Relaxed structures: LaCuO2

Films of LaCuO2 with (11-20) faces were cut to different thicknesses. Each has the bulk's composition, and bare surfaces. The in-plane lattice was held at the bulk's, and all atoms relaxed.

The (11-20) surface of LaCuO2 (R-3m), 7.6 Å film, relaxed in PBEsol (GPAW):
16
Lattice="6.0413 0.0059 0 -2.4251 6.1613 0 0 0 18.7286" pbc="T T F"
O 3.248 2.251 6.644
O 0.368 3.916 6.644
La 3.021 0.003 6.682
Cu -1.213 3.081 6.709
La 1.808 3.084 8.276
O 1.685 0.635 8.416
O 1.931 5.532 8.416
Cu 0 0 8.466
O 3.143 2.451 10.313
Cu -1.213 3.081 10.263
O 0.473 3.716 10.313
La 3.021 0.003 10.452
Cu 0 0 12.019
La 1.808 3.084 12.047
O 1.58 0.836 12.085
O 2.036 5.331 12.085
